Relaxed structures: In2Ga2AlSb5

Biaxial strain was applied to In2Ga2AlSb5 in the (001) plane. Positive strain is tensile. Indices refer to the conventional cell of the ordered crystal (C2221). On the tetragonal axes of the simpler crystal in which In and Al aren't told apart, (001) is of the type {110}. The atoms and the rest of the lattice relaxed, so that the only stress is the imposed one.

In2Ga2AlSb5 (C2221), relaxed in r2SCAN (VASP):
{"group": "C222_1", "cell": {"a": 6.307, "b": 31.586, "c": 6.309}, "sites": [["Al", "4b", 0, 0.1448, 0.75], ["Ga", "4b", 0, 0.0469, 0.25], ["Ga", "4b", 0, 0.4522, 0.25], ["In", "4b", 0, 0.2497, 0.25], ["In", "4b", 0, 0.3536, 0.75], ["Sb", "4a", 0.2467, 0.5, 0.5], ["Sb", "8c", 0.2384, 0.196, 0.987], ["Sb", "8c", 0.2416, 0.0947, 0.5069]]}

In2Ga2AlSb5 (C2221), relaxed in PBEsol (VASP):
{"group": "C222_1", "cell": {"a": 6.283, "b": 31.445, "c": 6.283}, "sites": [["Al", "4b", 0, 0.3553, 0.75], ["Ga", "4b", 0, 0.0478, 0.25], ["Ga", "4b", 0, 0.4532, 0.25], ["In", "4b", 0, 0.1466, 0.75], ["In", "4b", 0, 0.2502, 0.25], ["Sb", "4a", 0.2467, 0, 0], ["Sb", "8c", 0.2386, 0.3039, 0.5126], ["Sb", "8c", 0.2421, 0.4054, 0.9938]]}

In2Ga2AlSb5 (C2221), -0.5% biaxial strain in the (001) plane, relaxed in r2SCAN (VASP):
{"group": "C222_1", "cell": {"a": 6.279, "b": 31.441, "c": 6.336}, "sites": [["Al", "4b", 0, 0.1447, 0.75], ["Ga", "4b", 0, 0.0469, 0.25], ["Ga", "4b", 0, 0.4522, 0.25], ["In", "4b", 0, 0.2497, 0.25], ["In", "4b", 0, 0.3536, 0.75], ["Sb", "4a", 0.2465, 0.5, 0.5], ["Sb", "8c", 0.2384, 0.196, 0.987], ["Sb", "8c", 0.2415, 0.0947, 0.5068]]}

In2Ga2AlSb5 (C2221), -0.5% biaxial strain in the (001) plane, relaxed in PBEsol (VASP):
{"group": "C222_1", "cell": {"a": 6.252, "b": 31.288, "c": 6.314}, "sites": [["Al", "4b", 0, 0.1446, 0.75], ["Ga", "4b", 0, 0.0468, 0.25], ["Ga", "4b", 0, 0.4522, 0.25], ["In", "4b", 0, 0.2497, 0.25], ["In", "4b", 0, 0.3534, 0.75], ["Sb", "4a", 0.2466, 0.5, 0.5], ["Sb", "8c", 0.2385, 0.1961, 0.9873], ["Sb", "8c", 0.2421, 0.0946, 0.506]]}

In2Ga2AlSb5 (C2221), +0.5% biaxial strain in the (001) plane, relaxed in r2SCAN (VASP):
{"group": "C222_1", "cell": {"a": 6.342, "b": 31.757, "c": 6.276}, "sites": [["Al", "4b", 0, 0.3552, 0.75], ["Ga", "4b", 0, 0.0478, 0.25], ["Ga", "4b", 0, 0.4531, 0.25], ["In", "4b", 0, 0.1464, 0.75], ["In", "4b", 0, 0.2502, 0.25], ["Sb", "4a", 0.2467, 0, 0], ["Sb", "8c", 0.2384, 0.304, 0.5129], ["Sb", "8c", 0.2416, 0.4053, 0.993]]}

In2Ga2AlSb5 (C2221), +0.5% biaxial strain in the (001) plane, relaxed in PBEsol (VASP):
{"group": "C222_1", "cell": {"a": 6.314, "b": 31.602, "c": 6.251}, "sites": [["Al", "4b", 0, 0.3553, 0.75], ["Ga", "4b", 0, 0.0478, 0.25], ["Ga", "4b", 0, 0.4531, 0.25], ["In", "4b", 0, 0.1465, 0.75], ["In", "4b", 0, 0.2502, 0.25], ["Sb", "4a", 0.2467, 0, 0], ["Sb", "8c", 0.2386, 0.3038, 0.5125], ["Sb", "8c", 0.2421, 0.4054, 0.9937]]}

In2Ga2AlSb5 (C2221), +1% biaxial strain in the (001) plane, relaxed in r2SCAN (VASP):
{"group": "C222_1", "cell": {"a": 6.374, "b": 31.915, "c": 6.245}, "sites": [["Al", "4b", 0, 0.3551, 0.75], ["Ga", "4b", 0, 0.048, 0.25], ["Ga", "4b", 0, 0.4532, 0.25], ["In", "4b", 0, 0.1464, 0.75], ["In", "4b", 0, 0.2501, 0.25], ["Sb", "4a", 0.2464, 0, 0], ["Sb", "8c", 0.2384, 0.3039, 0.5128], ["Sb", "8c", 0.2415, 0.4053, 0.9931]]}

In2Ga2AlSb5 (C2221), +1% biaxial strain in the (001) plane, relaxed in PBEsol (VASP):
{"group": "C222_1", "cell": {"a": 6.346, "b": 31.76, "c": 6.221}, "sites": [["Al", "4b", 0, 0.3552, 0.75], ["Ga", "4b", 0, 0.0479, 0.25], ["Ga", "4b", 0, 0.4531, 0.25], ["In", "4b", 0, 0.1465, 0.75], ["In", "4b", 0, 0.2501, 0.25], ["Sb", "4a", 0.2467, 0, 0], ["Sb", "8c", 0.2387, 0.3038, 0.5124], ["Sb", "8c", 0.2421, 0.4053, 0.9936]]}

In2Ga2AlSb5 (C2221), +1% biaxial strain in the (001) plane, other dimensions held, relaxed in r2SCAN (VASP):
{"group": "C222_1", "cell": {"a": 6.374, "b": 31.915, "c": 6.313}, "sites": [["Al", "4b", 0, 0.3551, 0.75], ["Ga", "4b", 0, 0.048, 0.25], ["Ga", "4b", 0, 0.4532, 0.25], ["In", "4b", 0, 0.1464, 0.75], ["In", "4b", 0, 0.2502, 0.25], ["Sb", "4a", 0.2463, 0, 0], ["Sb", "8c", 0.2387, 0.3039, 0.5127], ["Sb", "8c", 0.2413, 0.4052, 0.9931]]}

In2Ga2AlSb5 (C2221), +1% biaxial strain in the (001) plane, other dimensions held, relaxed in PBEsol (VASP):
{"group": "C222_1", "cell": {"a": 6.346, "b": 31.76, "c": 6.283}, "sites": [["Al", "4b", 0, 0.3551, 0.75], ["Ga", "4b", 0, 0.0479, 0.25], ["Ga", "4b", 0, 0.4531, 0.25], ["In", "4b", 0, 0.1465, 0.75], ["In", "4b", 0, 0.2502, 0.25], ["Sb", "4a", 0.2467, 0, 0], ["Sb", "8c", 0.239, 0.3038, 0.5123], ["Sb", "8c", 0.242, 0.4053, 0.9936]]}
